Relaxed structures: NdGaO3

In NdGaO3, every Ga atom was replaced by Co, Ni or Ru. Each began in the structure of NdGaO3, and the atoms and the lattice relaxed within its symmetry.

NdRuO3 (Pm-3m), spin-polarized, unstable to distortion according to a learned potential, relaxed in LAK (VASP):
{"group": "Pm-3m", "cell": {"a": 3.997}, "sites": [["Nd", "1a", 0, 0, 0], ["O", "3c", 0, 0.5, 0.5], ["Ru", "1b", 0.5, 0.5, 0.5]]}
